Relaxed structures: NbMoSe2Te2

In NbMoSe2Te2, every Mo atom was replaced by W or Re. Each began in the structure of NbMoSe2Te2, and the atoms and the lattice relaxed within its symmetry.

NbMoSe2Te2 (P3m1), spin-polarized, relaxed in r2SCAN+rVV10 (our DFT code):
{"group": "P3m1", "cell": {"a": 3.501, "c": 13.597}, "sites": [["Mo", "1c", "2/3", "1/3", 0.233], ["Nb", "1a", 0, 0, 0.7688], ["Se", "1a", 0, 0, 0.1173], ["Se", "1c", "2/3", "1/3", 0.8873], ["Te", "1a", 0, 0, 0.3673], ["Te", "1c", "2/3", "1/3", 0.6264]]}

NbMoSe2Te2 (P3m1), spin-polarized, relaxed in rVV10 (our DFT code):
{"group": "P3m1", "cell": {"a": 3.549, "c": 13.645}, "sites": [["Mo", "1c", "2/3", "1/3", 0.2329], ["Nb", "1a", 0, 0, 0.7688], ["Se", "1a", 0, 0, 0.1156], ["Se", "1c", "2/3", "1/3", 0.8885], ["Te", "1a", 0, 0, 0.3693], ["Te", "1c", "2/3", "1/3", 0.6249]]}

NbMoSe2Te2 (P3m1), spin-polarized, relaxed in optB88-vdW (VASP):
{"group": "P3m1", "cell": {"a": 3.52, "c": 13.649}, "sites": [["Mo", "1c", "2/3", "1/3", 0.2332], ["Nb", "1a", 0, 0, 0.7684], ["Se", "1a", 0, 0, 0.1163], ["Se", "1c", "2/3", "1/3", 0.8875], ["Te", "1a", 0, 0, 0.3687], ["Te", "1c", "2/3", "1/3", 0.6258]]}

NbMoSe2Te2 (P3m1), spin-polarized, relaxed in BEEF-vdW (VASP) (doubtful):
{"group": "P3m1", "cell": {"a": 3.523, "c": 14.085}, "sites": [["Mo", "1c", "2/3", "1/3", 0.2347], ["Nb", "1a", 0, 0, 0.7668], ["Se", "1a", 0, 0, 0.1214], ["Se", "1c", "2/3", "1/3", 0.8824], ["Te", "1a", 0, 0, 0.3659], ["Te", "1c", "2/3", "1/3", 0.6287]]}

NbMoSe2Te2 (P3m1), spin-polarized, relaxed in vdW-DF (SIESTA) (doubtful):
{"group": "P3m1", "cell": {"a": 3.615, "c": 14.387}, "sites": [["Mo", "1c", "2/3", "1/3", 0.2331], ["Nb", "1a", 0, 0, 0.7688], ["Se", "1a", 0, 0, 0.1203], ["Se", "1c", "2/3", "1/3", 0.8826], ["Te", "1a", 0, 0, 0.363], ["Te", "1c", "2/3", "1/3", 0.6323]]}

NbWSe2Te2 (P3m1), relaxed in vdW-DF (SIESTA):
{"group": "P3m1", "cell": {"a": 3.61, "c": 14.412}, "sites": [["Nb", "1a", 0, 0, 0.7688], ["Se", "1a", 0, 0, 0.1201], ["Se", "1c", "2/3", "1/3", 0.8825], ["Te", "1a", 0, 0, 0.363], ["Te", "1c", "2/3", "1/3", 0.6325], ["W", "1c", "2/3", "1/3", 0.2331]]}

NbReSe2Te2 (P3m1), spin-polarized, unstable to distortion according to a learned potential, relaxed in r2SCAN+rVV10 (our DFT code):
{"group": "P3m1", "cell": {"a": 3.541, "c": 13.222}, "sites": [["Nb", "1a", 0, 0, 0.767], ["Re", "1c", "2/3", "1/3", 0.2344], ["Se", "1a", 0, 0, 0.1212], ["Se", "1c", "2/3", "1/3", 0.888], ["Te", "1a", 0, 0, 0.3666], ["Te", "1c", "2/3", "1/3", 0.6228]]}

NbReSe2Te2 (P3m1), spin-polarized, unstable to distortion according to a learned potential, relaxed in rVV10 (our DFT code):
{"group": "P3m1", "cell": {"a": 3.597, "c": 13.207}, "sites": [["Nb", "1a", 0, 0, 0.7664], ["Re", "1c", "2/3", "1/3", 0.2346], ["Se", "1a", 0, 0, 0.1197], ["Se", "1c", "2/3", "1/3", 0.8892], ["Te", "1a", 0, 0, 0.3694], ["Te", "1c", "2/3", "1/3", 0.6208]]}

NbReSe2Te2 (P3m1), spin-polarized, unstable to distortion according to a learned potential, relaxed in optB88-vdW (VASP):
{"group": "P3m1", "cell": {"a": 3.571, "c": 13.191}, "sites": [["Nb", "1a", 0, 0, 0.7659], ["Re", "1c", "2/3", "1/3", 0.2352], ["Se", "1a", 0, 0, 0.1207], ["Se", "1c", "2/3", "1/3", 0.888], ["Te", "1a", 0, 0, 0.3692], ["Te", "1c", "2/3", "1/3", 0.6211]]}

NbReSe2Te2 (P3m1), spin-polarized, unstable to distortion according to a learned potential, relaxed in BEEF-vdW (VASP):
{"group": "P3m1", "cell": {"a": 3.578, "c": 13.561}, "sites": [["Nb", "1a", 0, 0, 0.7648], ["Re", "1c", "2/3", "1/3", 0.2364], ["Se", "1a", 0, 0, 0.1256], ["Se", "1c", "2/3", "1/3", 0.8834], ["Te", "1a", 0, 0, 0.3659], ["Te", "1c", "2/3", "1/3", 0.6238]]}

NbReSe2Te2 (P3m1), spin-polarized, unstable to distortion according to a learned potential, relaxed in vdW-DF (SIESTA):
{"group": "P3m1", "cell": {"a": 3.661, "c": 13.923}, "sites": [["Nb", "1a", 0, 0, 0.7666], ["Re", "1c", "2/3", "1/3", 0.2351], ["Se", "1a", 0, 0, 0.1245], ["Se", "1c", "2/3", "1/3", 0.8831], ["Te", "1a", 0, 0, 0.3631], ["Te", "1c", "2/3", "1/3", 0.6276]]}
